Relaxed structures: NaNbO3

In NaNbO3, a fraction x of the Na atoms was replaced by K. Every composition used one cell of 10 atoms with 2 of these sites, and the atoms and the lattice relaxed.

KNaNb2O6 (R3), relaxed in PBE:
{"group": "R3", "cell": {"a": 5.683, "c": 14.034}, "sites": [["K", "3a", 0, 0, 0.2478], ["Na", "3a", 0, 0, 0.7625], ["Nb", "3a", 0, 0, 0.0039], ["Nb", "3a", 0, 0, 0.5036], ["O", "9b", 0.0016, 0.492, 0.7385], ["O", "9b", 0.1627, 0.828, 0.5701]]}
